Relaxed structures: Ba3ZrFe2O9

In Ba3ZrFe2O9, one Ba atom in 9 (site 2 of 2) was replaced by K or Ca. All runs used one cell of 45 atoms, in which the atoms and the lattice relaxed.

Ba3ZrFe2O9 (P-3m1), spin-polarized, relaxed in r2SCAN+rVV10:
{"group": "P-3m1", "cell": {"a": 5.667, "c": 6.949}, "sites": [["Ba", "1a", 0, 0, 0], ["Ba", "2d", "1/3", "2/3", 0.3253], ["Fe", "2d", "1/3", "2/3", 0.8372], ["O", "3e", 0, 0.5, 0], ["O", "6i", 0.1726, 0.3452, 0.6755], ["Zr", "1b", 0, 0, 0.5]]}

K substituting for Ba (site 2 of 2) in Ba3ZrFe2O9 (P-3m1), 1 in 9, spin-polarized, relaxed in r2SCAN (doubtful: the cells may differ in a second way, such as a distortion that only some of them made, so their differences needn't come from the stated change):
{"group": "R3", "cell": {"a": 9.88, "c": 20.981}, "sites": [["Ba", "3a", 0, 0, 0.5603], ["Ba", "3a", 0, 0, 0.8928], ["Ba", "9b", 0, 0.6642, 0.3326], ["Ba", "9b", 0.0026, 0.3342, 0.7735], ["Fe", "3a", 0, 0, 0.0534], ["Fe", "3a", 0, 0, 0.3908], ["Fe", "3a", 0, 0, 0.7202], ["Fe", "9b", 0.0016, 0.3237, 0.2724], ["K", "3a", 0, 0, 0.223], ["O", "9b", 0.0008, 0.1834, 0.3273], ["O", "9b", 0.001, 0.4874, 0.2274], ["O", "9b", 0.0018, 0.1551, 0.6724], ["O", "9b", 0.0026, 0.8376, 0.4391], ["O", "9b", 0.0084, 0.5011, 0.5588], ["O", "9b", 0.1532, 0.0005, 0.0066], ["O", "9b", 0.1592, 0.1576, 0.7769], ["O", "9b", 0.1625, 0.1615, 0.1103], ["O", "9b", 0.1708, 0.3434, 0.2243], ["Zr", "9b", 0.0035, 0.6689, 0.8315]]}

K substituting for Ba (site 2 of 2) in Ba3ZrFe2O9 (P-3m1), 1 in 9, spin-polarized, relaxed in PBEsol:
{"group": "R3", "cell": {"a": 9.704, "c": 20.636}, "sites": [["Ba", "3a", 0, 0, 0.5586], ["Ba", "3a", 0, 0, 0.892], ["Ba", "9b", 0.0002, 0.6681, 0.333], ["Ba", "9b", 0.0003, 0.3336, 0.4419], ["Fe", "3a", 0, 0, 0.0541], ["Fe", "3a", 0, 0, 0.3865], ["Fe", "3a", 0, 0, 0.7206], ["Fe", "9b", 0.0023, 0.3352, 0.9459], ["K", "3a", 0, 0, 0.2252], ["O", "9b", 0.0001, 0.1708, 0.3331], ["O", "9b", 0.0002, 0.1653, 0.6673], ["O", "9b", 0.0002, 0.4941, 0.2256], ["O", "9b", 0.0005, 0.8405, 0.7748], ["O", "9b", 0.0026, 0.4934, 0.559], ["O", "9b", 0.1597, 0.1596, 0.1064], ["O", "9b", 0.1602, 0.3362, 0.2256], ["O", "9b", 0.1613, 0.1609, 0.4409], ["O", "9b", 0.166, 0.0004, 0.0002], ["Zr", "9b", 0.0002, 0.6704, 0.1672]]}

K substituting for Ba (site 2 of 2) in Ba3ZrFe2O9 (P-3m1), 1 in 9, spin-polarized, relaxed in r2SCAN+rVV10 (doubtful: the cells may differ in a second way, such as a distortion that only some of them made, so their differences needn't come from the stated change):
{"group": "R3", "cell": {"a": 9.82, "c": 20.84}, "sites": [["Ba", "3a", 0, 0, 0.226], ["Ba", "3a", 0, 0, 0.8925], ["Ba", "9b", 0.0019, 0.6685, 0.9994], ["Ba", "9b", 0.002, 0.3342, 0.1077], ["Fe", "3a", 0, 0, 0.0534], ["Fe", "3a", 0, 0, 0.3868], ["Fe", "3a", 0, 0, 0.7227], ["Fe", "9b", 0.0014, 0.3261, 0.608], ["K", "3a", 0, 0, 0.5567], ["O", "9b", 0.0005, 0.4888, 0.5605], ["O", "9b", 0.0006, 0.1808, 0.662], ["O", "9b", 0.0014, 0.1574, 0.0042], ["O", "9b", 0.0023, 0.8378, 0.7728], ["O", "9b", 0.0072, 0.4991, 0.8922], ["O", "9b", 0.1554, 0.0005, 0.3386], ["O", "9b", 0.1583, 0.1574, 0.1093], ["O", "9b", 0.1614, 0.1604, 0.4428], ["O", "9b", 0.1689, 0.3416, 0.5576], ["Zr", "9b", 0.0038, 0.6684, 0.1656]]}

K substituting for Ba (site 2 of 2) in Ba3ZrFe2O9 (P-3m1), 1 in 9, spin-polarized, relaxed in r2SCANh (doubtful: the cells may differ in a second way, such as a distortion that only some of them made, so their differences needn't come from the stated change):
{"group": "R3", "cell": {"a": 9.87, "c": 20.966}, "sites": [["Ba", "3a", 0, 0, 0.2262], ["Ba", "3a", 0, 0, 0.8939], ["Ba", "9b", 0.0001, 0.6637, 0.6659], ["Ba", "9b", 0.0027, 0.3341, 0.1065], ["Fe", "3a", 0, 0, 0.0539], ["Fe", "3a", 0, 0, 0.3871], ["Fe", "3a", 0, 0, 0.7243], ["Fe", "9b", 0.0014, 0.3226, 0.6046], ["K", "3a", 0, 0, 0.5559], ["O", "9b", 0.0008, 0.1846, 0.66], ["O", "9b", 0.0011, 0.4864, 0.5609], ["O", "9b", 0.0019, 0.1536, 0.0066], ["O", "9b", 0.0028, 0.8371, 0.7723], ["O", "9b", 0.0088, 0.502, 0.8922], ["O", "9b", 0.1521, 0.0005, 0.3406], ["O", "9b", 0.1591, 0.1575, 0.1106], ["O", "9b", 0.1626, 0.1614, 0.4439], ["O", "9b", 0.1716, 0.344, 0.5578], ["Zr", "9b", 0.0032, 0.6687, 0.1644]]}

Ca substituting for Ba (site 2 of 2) in Ba3ZrFe2O9 (P-3m1), 1 in 9, spin-polarized, relaxed in r2SCAN (doubtful: the cells may differ in a second way, such as a distortion that only some of them made, so their differences needn't come from the stated change):
{"group": "R3", "cell": {"a": 9.82, "c": 20.94}, "sites": [["Ba", "3a", 0, 0, 0.5584], ["Ba", "3a", 0, 0, 0.8921], ["Ba", "9b", 0.0002, 0.6665, 0.3335], ["Ba", "9b", 0.0004, 0.3324, 0.4418], ["Ca", "3a", 0, 0, 0.2401], ["Fe", "3a", 0, 0, 0.0588], ["Fe", "3a", 0, 0, 0.3895], ["Fe", "3a", 0, 0, 0.7246], ["Fe", "9b", 0, 0.3321, 0.2793], ["O", "9b", 0.0003, 0.1652, 0.3293], ["O", "9b", 0.0019, 0.8375, 0.7756], ["O", "9b", 0.003, 0.1786, 0.9962], ["O", "9b", 0.0073, 0.4957, 0.8922], ["O", "9b", 0.1586, 0.4887, 0.3298], ["O", "9b", 0.1587, 0.3334, 0.558], ["O", "9b", 0.1623, 0.3408, 0.8921], ["O", "9b", 0.1633, 0.163, 0.1076], ["O", "9b", 0.1639, 0.1623, 0.4425], ["Zr", "9b", 0.0003, 0.671, 0.1676]]}

Ca substituting for Ba (site 2 of 2) in Ba3ZrFe2O9 (P-3m1), 1 in 9, spin-polarized, relaxed in PBEsol:
{"group": "R3", "cell": {"a": 9.708, "c": 20.691}, "sites": [["Ba", "3a", 0, 0, 0.2247], ["Ba", "3a", 0, 0, 0.8911], ["Ba", "9b", 0.0001, 0.6663, 0.9999], ["Ba", "9b", 0.0005, 0.3346, 0.4414], ["Ca", "3a", 0, 0, 0.5736], ["Fe", "3a", 0, 0, 0.0544], ["Fe", "3a", 0, 0, 0.3873], ["Fe", "3a", 0, 0, 0.7206], ["Fe", "9b", 0.0003, 0.3342, 0.6124], ["O", "9b", 0.0003, 0.1596, 0.666], ["O", "9b", 0.0011, 0.1681, 0.3324], ["O", "9b", 0.0022, 0.8393, 0.1079], ["O", "9b", 0.0079, 0.497, 0.2257], ["O", "9b", 0.1587, 0.1585, 0.4401], ["O", "9b", 0.1612, 0.1591, 0.7751], ["O", "9b", 0.1622, 0.3337, 0.8909], ["O", "9b", 0.1626, 0.3405, 0.2259], ["O", "9b", 0.1634, 0.4953, 0.665], ["Zr", "9b", 0.0053, 0.6667, 0.1669]]}

Ca substituting for Ba (site 2 of 2) in Ba3ZrFe2O9 (P-3m1), 1 in 9, spin-polarized, relaxed in r2SCAN+rVV10 (doubtful: the cells may differ in a second way, such as a distortion that only some of them made, so their differences needn't come from the stated change):
{"group": "R3", "cell": {"a": 9.78, "c": 20.846}, "sites": [["Ba", "3a", 0, 0, 0.558], ["Ba", "3a", 0, 0, 0.8917], ["Ba", "9b", 0.0001, 0.6663, 0.3335], ["Ba", "9b", 0.0003, 0.3324, 0.4418], ["Ca", "3a", 0, 0, 0.2384], ["Fe", "3a", 0, 0, 0.0575], ["Fe", "3a", 0, 0, 0.3885], ["Fe", "3a", 0, 0, 0.7235], ["Fe", "9b", 0, 0.3321, 0.2793], ["O", "9b", 0.0003, 0.1649, 0.3296], ["O", "9b", 0.0019, 0.8378, 0.7756], ["O", "9b", 0.0027, 0.1772, 0.9968], ["O", "9b", 0.0074, 0.4957, 0.8924], ["O", "9b", 0.1586, 0.3334, 0.5582], ["O", "9b", 0.1596, 0.49, 0.3303], ["O", "9b", 0.1622, 0.3408, 0.8924], ["O", "9b", 0.1626, 0.1622, 0.1079], ["O", "9b", 0.1636, 0.1621, 0.4424], ["Zr", "9b", 0.0002, 0.6708, 0.1673]]}

Ca substituting for Ba (site 2 of 2) in Ba3ZrFe2O9 (P-3m1), 1 in 9, spin-polarized, relaxed in r2SCANh (doubtful: the cells may differ in a second way, such as a distortion that only some of them made, so their differences needn't come from the stated change):
{"group": "R3", "cell": {"a": 9.805, "c": 20.911}, "sites": [["Ba", "3a", 0, 0, 0.2256], ["Ba", "3a", 0, 0, 0.8919], ["Ba", "9b", 0.0001, 0.6663, 0.6668], ["Ba", "9b", 0.0003, 0.3325, 0.7752], ["Ca", "3a", 0, 0, 0.5727], ["Fe", "3a", 0, 0, 0.0587], ["Fe", "3a", 0, 0, 0.3929], ["Fe", "3a", 0, 0, 0.724], ["Fe", "9b", 0.0017, 0.335, 0.2792], ["O", "9b", 0, 0.491, 0.5584], ["O", "9b", 0.0003, 0.1673, 0.6615], ["O", "9b", 0.0018, 0.8372, 0.1092], ["O", "9b", 0.0032, 0.18, 0.3291], ["O", "9b", 0.0069, 0.4953, 0.2255], ["O", "9b", 0.1576, 0.4875, 0.6628], ["O", "9b", 0.1617, 0.3403, 0.2254], ["O", "9b", 0.1639, 0.1634, 0.4413], ["O", "9b", 0.1646, 0.1632, 0.776], ["Zr", "9b", 0.0002, 0.6707, 0.501]]}

Ca substituting for Ba (site 2 of 2) in Ba3ZrFe2O9 (P-3m1), 1 in 9, spin-polarized, relaxed in HSE06 (doubtful: the cells may differ in a second way, such as a distortion that only some of them made, so their differences needn't come from the stated change):
{"group": "R3", "cell": {"a": 9.815, "c": 20.943}, "sites": [["Ba", "3a", 0, 0, 0.2261], ["Ba", "3a", 0, 0, 0.8924], ["Ba", "9b", 0.0002, 0.6664, 0.6668], ["Ba", "9b", 0.0003, 0.3325, 0.7753], ["Ca", "3a", 0, 0, 0.5736], ["Fe", "3a", 0, 0, 0.0602], ["Fe", "3a", 0, 0, 0.3946], ["Fe", "3a", 0, 0, 0.7256], ["Fe", "9b", 0.0018, 0.3351, 0.279], ["O", "9b", 0, 0.4913, 0.5582], ["O", "9b", 0.0003, 0.1681, 0.6609], ["O", "9b", 0.0017, 0.8366, 0.1093], ["O", "9b", 0.0035, 0.1816, 0.3285], ["O", "9b", 0.0064, 0.4952, 0.2251], ["O", "9b", 0.1565, 0.4861, 0.6623], ["O", "9b", 0.1617, 0.34, 0.2251], ["O", "9b", 0.1649, 0.1644, 0.4412], ["O", "9b", 0.165, 0.1637, 0.7761], ["Zr", "9b", 0.0002, 0.6706, 0.5013]]}
